Relaxed structures from a DFT study of Pb on Ge's site in GeSi (F-43m)

They can include metastable forms and reference structures, such as a clean host or a free molecule. Learned potentials proposed many of the starting structures, and made any amorphous part.

A periodic cell (Ge26PbSi27), relaxed in r2SCAN:
54
Lattice="-8.3202 0 8.3202 0 8.3202 8.3202 -8.3202 8.3202 0" pbc="T T T"
Ge -5.53 5.528 0.007
Ge -8.311 5.527 2.79
Ge -2.771 5.54 2.773
Ge -5.524 8.308 2.797
Ge -8.317 11.116 2.801
Si -4.159 4.159 4.16
Si -6.934 6.937 4.165
Si -9.703 9.707 4.161
Ge -5.546 5.539 5.548
Ge -0.006 5.527 5.531
Ge -2.796 8.309 5.524
Ge -11.093 11.087 5.547
Ge -5.545 11.092 5.546
Ge -8.32 8.318 5.551
Si -6.936 4.161 6.937
Si -9.708 6.934 6.933
Si -4.162 6.937 6.937
Si -12.481 9.707 6.936
Si -6.931 9.712 6.933
Si -9.705 12.48 6.935
Pb -8.323 0.036 8.318
Ge -8.32 5.547 8.321
Ge -2.788 5.527 8.316
Ge -11.091 8.318 8.319
Ge -5.548 8.318 8.321
Ge -13.84 11.117 8.324
Ge -8.321 11.088 8.321
Ge -2.8 11.117 8.317
Si -9.702 4.16 9.704
Si -12.476 6.937 9.706
Si -6.931 6.935 9.708
Si -9.709 9.711 9.709
Si -4.158 9.707 9.705
Si -12.475 12.489 9.706
Si -6.934 12.48 9.706
Si -15.142 9.812 9.82
Si -9.789 15.166 9.795
Ge -8.32 8.317 11.091
Ge -11.094 11.092 11.095
Ge -5.545 11.088 11.093
Ge -13.867 13.863 11.094
Ge -11.113 16.635 11.116
Si -9.705 6.937 12.478
Si -12.479 9.71 12.48
Si -6.935 9.706 12.48
Si -15.254 12.488 12.486
Si -9.705 12.488 12.477
Si -12.48 15.257 12.481
Ge -8.321 11.115 13.84
Ge -13.847 16.634 13.847
Ge -11.094 13.863 13.867
Si -9.82 9.817 15.139
Si -15.169 15.166 15.171
Si -12.485 12.488 15.255

A periodic cell (Ge63PbSi64), relaxed in r2SCAN:
128
Lattice="-11.0936 0 11.0936 0 11.0936 11.0936 -11.0936 11.0936 0" pbc="T T T"
Ge -2.802 2.804 0.001
Ge -5.549 5.55 0.006
Ge -8.292 8.292 -0.001
Ge -2.802 0.004 2.802
Ge -5.547 2.773 2.774
Ge 0 2.804 2.803
Ge -8.319 5.546 2.774
Ge -11.096 8.293 2.803
Si -4.159 4.162 4.159
Si -6.934 6.937 4.159
Si -9.705 9.707 4.16
Si -12.478 12.481 4.164
Ge -5.546 0.008 5.547
Ge -8.32 2.774 5.546
Ge -2.774 2.774 5.548
Ge -5.548 5.55 5.547
Ge -0.006 5.55 5.549
Ge -11.087 5.55 5.546
Ge -8.321 8.321 5.55
Ge -11.091 11.093 5.546
Ge -5.547 11.088 5.547
Si -6.935 4.161 6.934
Si -9.708 6.938 6.938
Si -4.159 6.936 6.934
Si -12.481 9.707 6.93
Si -6.936 9.708 6.937
Si -15.25 12.48 6.937
Si -9.705 12.483 6.931
Si -12.48 15.252 6.936
Ge -8.291 0.003 8.292
Ge -11.094 2.804 8.291
Ge -5.546 2.774 8.32
Ge -8.321 5.55 8.322
Ge -2.774 5.547 8.32
Ge -11.097 8.324 8.323
Ge -5.549 8.321 8.322
Ge 0.002 8.293 8.292
Ge -13.864 11.091 8.323
Ge -8.321 11.098 8.322
Ge -11.091 13.867 8.322
Si -9.708 4.163 9.709
Si -12.483 6.932 9.705
Si -6.937 6.938 9.709
Si -15.257 9.707 9.706
Si -9.707 9.709 9.707
Si -4.16 9.709 9.706
Si -18.024 12.48 9.709
Si -12.48 12.482 9.707
Si -6.93 12.483 9.706
Si -15.251 15.251 9.707
Si -9.706 15.258 9.706
Si -12.48 18.027 9.707
Pb -11.093 0.003 11.094
Ge -8.29 2.804 11.094
Ge -5.545 5.55 11.088
Ge -11.094 5.55 11.093
Ge -13.865 8.325 11.091
Ge -8.323 8.325 11.097
Ge -2.802 8.293 11.095
Ge -16.641 11.093 11.097
Ge -11.094 11.096 11.094
Ge -5.547 11.094 11.092
Ge -13.865 13.867 11.096
Ge -8.322 13.867 11.091
Ge -11.093 16.644 11.094
Si -12.478 4.163 12.479
Si -15.249 6.937 12.479
Si -9.705 6.931 12.482
Si -18.028 9.708 12.481
Si -12.48 9.709 12.48
Si -6.93 9.707 12.481
Si -15.256 12.483 12.482
Si -9.707 12.482 12.48
Si -4.163 12.48 12.478
Si -18.009 15.272 12.477
Si -12.48 15.258 12.481
Si -6.935 15.251 12.48
Si -15.269 18.013 12.48
Si -9.706 18.028 12.482
Si -20.703 12.581 12.577
Si -12.579 20.705 12.579
Ge -13.865 5.55 13.867
Ge -16.638 8.321 13.866
Ge -11.09 8.324 13.864
Ge -19.385 11.099 13.896
Ge -13.866 11.098 13.866
Ge -8.323 11.091 13.865
Ge -16.642 13.871 13.869
Ge -11.096 13.867 13.866
Ge -19.412 16.638 13.869
Ge -13.869 16.642 13.869
Ge -16.639 19.415 13.87
Si -12.478 6.937 15.25
Si -15.25 9.708 15.251
Si -9.706 9.707 15.257
Si -18.01 12.481 15.271
Si -12.482 12.483 15.257
Si -6.936 12.479 15.25
Si -20.804 15.271 15.27
Si -15.254 15.254 15.254
Si -9.707 15.252 15.252
Si -18.027 18.028 15.253
Si -12.48 18.013 15.269
Si -15.268 20.806 15.269
Ge -13.865 8.321 16.639
Ge -11.095 11.095 16.641
Ge -19.413 13.871 16.639
Ge -13.868 13.871 16.643
Ge -16.64 16.642 16.64
Ge -19.411 19.414 16.642
Ge -13.87 19.414 16.639
Si -12.48 9.708 18.027
Si -15.27 12.48 18.011
Si -9.708 12.481 18.025
Si -18.026 15.254 18.027
Si -12.476 15.271 18.01
Si -20.8 18.014 18.012
Si -15.253 18.027 18.027
Si -18.011 20.805 18.012
Ge -13.895 11.098 19.385
Ge -16.638 13.872 19.413
Ge -19.412 16.642 19.412
Ge -13.869 16.638 19.412
Ge -16.641 19.414 19.411
Si -12.576 12.58 20.704
Si -20.7 20.704 20.701
Si -15.27 15.271 20.805
Si -18.011 18.013 20.8

A periodic cell (Ge26PbSi27), relaxed in HSE06:
54
Lattice="-8.3202 0 8.3202 0 8.3202 8.3202 -8.3202 8.3202 0" pbc="T T T"
Ge -8.316 5.531 2.786
Ge -2.771 5.541 2.772
Ge -5.529 8.313 2.792
Ge -8.315 11.109 2.796
Si -4.16 4.161 4.161
Si -6.934 6.937 4.161
Si -9.704 9.706 4.161
Ge -5.547 5.541 5.55
Ge -8.319 8.316 5.549
Ge -2.791 8.314 5.528
Ge -11.092 11.088 5.549
Ge -5.547 11.092 5.548
Ge -8.321 13.85 5.535
Si -6.936 4.16 6.938
Si -9.708 6.936 6.933
Si -4.159 6.938 6.936
Si -12.481 9.706 6.937
Si -6.933 9.71 6.934
Si -9.705 12.483 6.936
Pb -8.323 0.026 8.318
Ge -8.319 5.546 8.32
Ge -11.092 8.317 8.321
Ge -5.547 8.316 8.321
Ge -13.844 11.111 8.327
Ge -8.319 11.09 8.32
Ge -11.105 13.851 8.321
Ge -5.535 13.851 8.323
Si -9.702 4.161 9.704
Si -12.48 6.937 9.705
Si -6.932 6.936 9.708
Si -9.706 9.711 9.707
Si -4.158 9.706 9.704
Si -12.477 12.488 9.704
Si -6.934 12.483 9.707
Si -15.16 9.797 9.802
Si -9.777 15.18 9.782
Ge -8.32 8.317 11.092
Ge -11.093 11.091 11.094
Ge -5.546 11.087 11.093
Ge -13.865 13.865 11.095
Ge -11.108 16.633 11.111
Si -9.703 6.937 12.48
Si -12.481 9.709 12.481
Si -6.936 9.706 12.481
Si -15.257 12.488 12.483
Si -9.702 12.488 12.477
Si -12.479 15.263 12.481
Ge -8.324 11.111 13.845
Ge -11.094 13.864 13.866
Ge -13.851 16.633 13.851
Si -9.803 9.801 15.156
Si -15.181 15.18 15.181
Si -12.483 12.489 15.258
Ge -11.115 11.112 16.635

A periodic cell (Ge26PbSi27), relaxed in DD-RSH-CAM:
54
Lattice="-8.3202 0 8.3202 0 8.3202 8.3202 -8.3202 8.3202 0" pbc="T T T"
Ge -5.535 5.53 0.004
Ge -8.314 5.53 2.787
Ge -2.771 5.54 2.772
Ge -5.527 8.311 2.793
Ge -8.316 11.11 2.797
Si -4.16 4.161 4.161
Si -6.934 6.938 4.162
Si -9.704 9.706 4.161
Ge -8.319 8.316 5.55
Ge -2.792 8.312 5.527
Ge -11.093 11.087 5.548
Ge -5.547 11.092 5.548
Ge -8.323 13.85 5.535
Ge -5.547 5.54 5.55
Si -6.937 4.16 6.938
Si -9.708 6.937 6.933
Si -4.16 6.938 6.937
Si -12.481 9.707 6.936
Si -6.933 9.71 6.934
Si -9.705 12.483 6.936
Pb -8.323 0.03 8.318
Ge -8.319 5.547 8.32
Ge -11.092 8.317 8.321
Ge -5.548 8.316 8.321
Ge -13.843 11.111 8.326
Ge -8.319 11.09 8.32
Ge -2.796 11.112 8.316
Ge -11.105 13.85 8.319
Si -9.701 4.161 9.703
Si -12.479 6.937 9.705
Si -6.932 6.936 9.708
Si -9.706 9.711 9.707
Si -4.157 9.706 9.705
Si -12.476 12.489 9.704
Si -6.934 12.482 9.707
Si -15.155 9.8 9.807
Si -9.778 15.177 9.784
Ge -8.32 8.317 11.091
Ge -11.092 11.091 11.094
Ge -5.546 11.086 11.094
Ge -13.865 13.864 11.095
Ge -11.109 16.633 11.111
Si -9.703 6.937 12.479
Si -12.481 9.709 12.481
Si -6.936 9.706 12.481
Si -15.257 12.489 12.483
Si -9.702 12.489 12.477
Si -12.48 15.263 12.481
Ge -8.323 11.111 13.844
Ge -11.093 13.864 13.866
Ge -13.851 16.633 13.851
Si -9.808 9.805 15.151
Si -15.179 15.178 15.18
Si -12.484 12.49 15.258
